Trigonal Mg2Al2S2Se3 from first principles

The starting structure is a calculated one, made by putting other elements into a structure from the Materials Project or the Crystallography Open Database and relaxing it with the learned potential PET-OMat.

Method
The geometry is from HSE06+D3 (VASP, 450 eV cutoff) under symmetry constraints. Values from r2SCAN+D3(BJ) (our DFT code) follow a separate relaxation.

Computing times, on virtual CPUs of a shared AMD EPYC server
Method | k-points | One run
HSE06+D3 (VASP) | 4×4×1 | not given
r2SCAN+D3(BJ) (our DFT code) | 8×8×2 | 29 s on 1 CPU
r2SCAN (GPAW) | 8×8×2 | not given
MGGAC (VASP) | 8×8×2 | not given
HSEsol (our DFT code) | 4×4×1 | 32 s on 1 CPU
One run is the wall time to compute the 9-atom cell from scratch, at fixed geometry with those k-points, plus any analysis of its bands, orbitals and charges, which differs between methods. Semilocal runs correct the energies, forces and stresses of HSE06+D3 (VASP) for a coarse k-mesh, and a single run's time leaves them out.

The formation energy's elemental references include the S8 molecule. HSE06+D3 (VASP): In tests on layered crystals, this functional mostly had a layer's own lattice within 1%, but put the layers 2 to 3% too far apart. The HSE06+D3 k-mesh is coarse, which can put its gap about 0.05 eV off.

Properties
Band gap (eV): HSE06+D3 gives 2.44, r2SCAN+D3(BJ) gives 2.06
Formation energy (eV/atom): r2SCAN+D3(BJ) gives −1.358
Volume per atom (Å³): HSE06+D3 gives 21.98, r2SCAN+D3(BJ) gives 21.81

In HSE06+D3 the valence edge is mainly Se p. rVV10 in our DFT code disagrees on the band gap, giving 1.13 eV. All-electron LDA (VWN) in the program FLEUR disagrees on the band gap, giving 1.35 eV.

Stability
At 0 K, HSE06+D3 finds no imaginary vibration at the zone centre.

Structure
The crystal is trigonal (P-3m1). Its primitive cell in JSON:
{"lattice_angstrom": [[3.8033, 0.0, 0.0], [-1.9016, 3.2937, 0.0], [0.0, 0.0, 15.7882]], "species": ["Mg", "Mg", "Al", "Al", "S", "S", "Se", "Se", "Se"], "fractional": [[0.3333, 0.6667, 0.101], [0.6667, 0.3333, 0.899], [0.3333, 0.6667, 0.6799], [0.6667, 0.3333, 0.3201], [0.3333, 0.6667, 0.8165], [0.6667, 0.3333, 0.1835], [0.0, 0.0, 0.0], [0.3333, 0.6667, 0.3884], [0.6667, 0.3333, 0.6116]]}